Relaxed structures: In2GaAlN4

Films of In2GaAlN4 with (010) faces were cut to different thicknesses. Each has the bulk's composition, and bare surfaces. Indices refer to the conventional cell of the ordered crystal (Cm). The in-plane lattice was held at the bulk's, and all atoms relaxed.

The (010) surface of In2GaAlN4 (Cm), 5.0 Å film, relaxed in PBE (Quantum ESPRESSO):
24
Lattice="10.9414 -0.002 0 -0.0479 5.8705 0 0 0 16.3603" pbc="T T F"
N 0.591 1.172 6.445
N 8.802 4.884 6.389
N 6.32 0.849 6.473
In 2.654 0.936 6.565
N 3.46 4.88 6.61
In 10.851 5.023 6.558
Ga 5.318 5.122 6.734
Al 8.108 0.639 6.758
N 8.891 1.701 8.18
Ga 0.038 1.955 8.18
In 5.532 1.971 8.18
N 3.4 2.183 8.18
N 0.821 3.82 8.18
In 8.227 3.79 8.18
Al 2.79 3.968 8.18
N 6.08 4.023 8.18
Al 8.108 0.639 9.602
Ga 5.318 5.122 9.627
N 3.46 4.88 9.75
In 2.654 0.936 9.795
In 10.851 5.023 9.803
N 6.32 0.849 9.887
N 0.591 1.172 9.916
N 8.802 4.884 9.971

The (010) surface of In2GaAlN4 (Cm), 6.7 Å film, relaxed in PBE (Quantum ESPRESSO):
32
Lattice="10.9414 -0.002 0 -0.0479 5.8705 0 0 0 18.0405" pbc="T T F"
N 0.59 1.146 6.352
N 8.781 4.955 6.359
In 10.838 5.013 6.509
N 6.309 0.837 6.562
In 2.636 0.899 6.601
N 3.483 4.877 6.724
Al 8.101 0.686 6.824
Ga 5.318 5.125 6.91
Ga 0.001 1.964 8.023
N 0.804 3.803 8.057
In 8.208 3.853 8.087
N 8.886 1.78 8.152
In 5.511 1.976 8.177
N 3.381 2.114 8.186
Al 2.76 3.893 8.156
N 6.071 4.029 8.313
N 0.624 1.095 9.728
Al 8.255 0.957 9.885
N 3.391 4.716 9.888
In 0.016 4.912 9.864
N 8.827 5.048 9.854
In 2.761 0.919 9.954
N 6.299 0.867 9.983
Ga 5.448 4.898 10.017
Ga 10.813 2.189 11.131
Al 2.606 3.622 11.217
N 8.978 1.941 11.317
In 8.083 3.833 11.439
In 5.391 2.078 11.532
N 0.814 3.773 11.478
N 3.334 2.021 11.681
N 6.037 4.08 11.688

The (010) surface of In2GaAlN4 (Cm), 8.4 Å film, relaxed in PBE (Quantum ESPRESSO):
40
Lattice="10.9414 -0.002 0 -0.0479 5.8705 0 0 0 19.7207" pbc="T T F"
N 0.556 1.145 6.448
N 8.783 4.928 6.367
N 6.331 0.844 6.48
In 2.612 0.927 6.578
In 10.83 5.001 6.554
N 3.469 4.911 6.7
Al 8.109 0.666 6.826
Ga 5.317 5.142 6.817
Ga -0.01 1.952 8.14
In 5.519 1.968 8.111
N 3.389 2.163 8.136
N 0.812 3.793 8.107
In 8.198 3.828 8.103
N 8.878 1.747 8.206
Al 2.767 3.941 8.174
N 6.054 4.026 8.218
N 6.294 0.862 9.86
Al 8.247 0.877 9.86
In 2.742 1.022 9.86
N 0.576 1.127 9.86
N 3.347 4.777 9.86
In 0.043 4.876 9.86
Ga 5.411 4.914 9.86
N 8.836 4.954 9.86
N 8.878 1.747 11.515
Al 2.767 3.941 11.547
N 6.054 4.026 11.502
Ga -0.01 1.952 11.581
In 5.519 1.968 11.61
N 3.389 2.163 11.585
N 0.812 3.793 11.614
In 8.198 3.828 11.618
Al 8.109 0.666 12.895
Ga 5.317 5.142 12.904
N 3.469 4.911 13.021
In 2.612 0.927 13.143
N 6.331 0.844 13.241
In 10.83 5.001 13.167
N 0.556 1.145 13.273
N 8.783 4.928 13.353
